Hexagonal AlB7As8 from first principles

This crystal was derived from AlB7N8 (P-6m2; itself made from BN by substitution) by replacing N by As.

How was it computed?
We optimised the atoms and lattice with plane-wave PBE+D3(BJ) in Quantum ESPRESSO, keeping the symmetry.

Computing times, on virtual CPUs of a shared server
Method | k-points | One run
PBE+D3(BJ) (Quantum ESPRESSO) | 6×6×4 | 2.9 min on 4 CPUs
One run is the wall time to compute the 16-atom cell from scratch, at fixed geometry with those k-points, plus any analysis of its bands, orbitals and charges, which differs between methods.

The cell's proportions changed by 27% as it relaxed. A machine-learned potential finds that this structure, once disturbed, distorts and gains at least 310 meV per atom.

What does the calculation predict?
Formation energy (eV/atom): PBE+D3(BJ) gives 0.523
Volume per atom (Å³): PBE+D3(BJ) gives 18.34

It has no band gap in PBE+D3(BJ).

What is known of its stability?
In PBE+D3(BJ) it is unstable against its elements.

Where are the atoms?
The crystal is hexagonal (P-6m2). Its primitive cell in fractional coordinates:
a, b, c = 6.944, 6.944, 7.026 Å; α, β, γ = 90°, 90°, 120°
B 0.6665 0.8333 0.5
B 0.6678 0.8339 0
B 0.6667 0.3333 0.5
B 0.1667 0.8333 0.5
B 0.1661 0.8339 0
B 0.1667 0.3335 0.5
B 0.1661 0.3322 0
As 0 0 0
As 0.8335 0.1665 0.5
As 0.0315 0.5157 0
As 0.8335 0.667 0.5
As 0.4843 0.9685 0
As 0.333 0.1665 0.5
As 0.4843 0.5157 0
As 0.3333 0.6667 0.5
Al 0.6667 0.3333 0

Al has 3 As at 2.19 Å; B has 3 As at 1.92 to 2.01 Å.